Relaxed structures: InAlPSb

In InAlPSb, one P atom in 8 was replaced by Si or Ge. All runs used one cell of 32 atoms, in which the atoms and the lattice relaxed.

Si substituting for P in InAlPSb (Pmm2), 1 in 8, relaxed in PBEsol (VASP):
{"group": "Fmm2", "cell": {"a": 16.515, "b": 17.148, "c": 12.241}, "sites": [["Al", "8d", 0.1237, 0, 0.1381], ["Al", "8d", 0.1289, 0, 0.6365], ["Al", "16e", 0.1245, 0.2496, 0.1388], ["In", "8c", 0, 0.1228, 0.855], ["In", "8c", 0, 0.1244, 0.3615], ["In", "16e", 0.2484, 0.1256, 0.8591], ["P", "4a", 0, 0, 0.2434], ["P", "8b", 0.25, 0.25, 0.2411], ["P", "8c", 0, 0.2486, 0.244], ["P", "8d", 0.2476, 0, 0.2423], ["Sb", "16e", 0.1231, 0.1255, 0.012], ["Sb", "16e", 0.127, 0.1257, 0.5109], ["Si", "4a", 0, 0, 0.7361]]}

Ge substituting for P in InAlPSb (Pmm2), 1 in 8, relaxed in PBEsol (VASP):
{"group": "Fmm2", "cell": {"a": 16.54, "b": 17.162, "c": 12.242}, "sites": [["Al", "8d", 0.1234, 0, 0.1382], ["Al", "8d", 0.1307, 0, 0.6354], ["Al", "16e", 0.1245, 0.2494, 0.1391], ["Ge", "4a", 0, 0, 0.7335], ["In", "8c", 0, 0.1236, 0.8556], ["In", "8c", 0, 0.1241, 0.3619], ["In", "16e", 0.2483, 0.1258, 0.8591], ["P", "4a", 0, 0, 0.2436], ["P", "8b", 0.25, 0.25, 0.241], ["P", "8c", 0, 0.2481, 0.2442], ["P", "8d", 0.247, 0, 0.2427], ["Sb", "16e", 0.1232, 0.1254, 0.0122], ["Sb", "16e", 0.1272, 0.126, 0.5108]]}
